Relaxed structures: Cs4Cl3Br

In Cs4Cl3Br, one Br atom in 4 was replaced by Se, Te or I. All runs used one cell of 32 atoms, in which the atoms and the lattice relaxed.

Se substituting for Br in Cs4Cl3Br (Pmmm), 1 in 4, spin-polarized, relaxed in LDA (VASP):
{"group": "Fmmm", "cell": {"a": 11.416, "b": 15.986, "c": 22.819}, "sites": [["Br", "4a", 0, 0, 0], ["Br", "8h", 0, 0.2452, 0.5], ["Cl", "8c", 0, 0.25, 0.25], ["Cl", "8i", 0, 0, 0.249], ["Cl", "16j", 0.25, 0.25, 0.126], ["Cl", "16n", 0.2483, 0, 0.1268], ["Cs", "16k", 0.25, 0.1251, 0.25], ["Cs", "16m", 0, 0.1238, 0.3703], ["Cs", "16m", 0, 0.1258, 0.1285], ["Cs", "16o", 0.2477, 0.1246, 0], ["Se", "4b", 0, 0, 0.5]]}

Te substituting for Br in Cs4Cl3Br (Pmmm), 1 in 4, spin-polarized, relaxed in LDA (VASP):
{"group": "Fmmm", "cell": {"a": 11.53, "b": 15.953, "c": 23.002}, "sites": [["Br", "4a", 0, 0, 0], ["Br", "8h", 0, 0.2369, 0.5], ["Cl", "8c", 0, 0.25, 0.25], ["Cl", "8i", 0, 0, 0.248], ["Cl", "16j", 0.25, 0.25, 0.1265], ["Cl", "16n", 0.2447, 0, 0.128], ["Cs", "16k", 0.25, 0.1249, 0.25], ["Cs", "16m", 0, 0.1244, 0.367], ["Cs", "16m", 0, 0.1265, 0.1287], ["Cs", "16o", 0.2399, 0.127, 0], ["Te", "4b", 0, 0, 0.5]]}

I substituting for Br in Cs4Cl3Br (Pmmm), 1 in 4, relaxed in LDA (VASP):
{"group": "Fmmm", "cell": {"a": 11.464, "b": 16.176, "c": 22.809}, "sites": [["Br", "4a", 0, 0, 0], ["Br", "8h", 0, 0.2478, 0.5], ["Cl", "8c", 0, 0.25, 0.25], ["Cl", "8i", 0, 0, 0.2494], ["Cl", "16j", 0.25, 0.25, 0.127], ["Cl", "16n", 0.2488, 0, 0.1267], ["Cs", "16k", 0.25, 0.1245, 0.25], ["Cs", "16m", 0, 0.1248, 0.1286], ["Cs", "16m", 0, 0.1272, 0.3688], ["Cs", "16o", 0.2441, 0.1279, 0], ["I", "4b", 0, 0, 0.5]]}
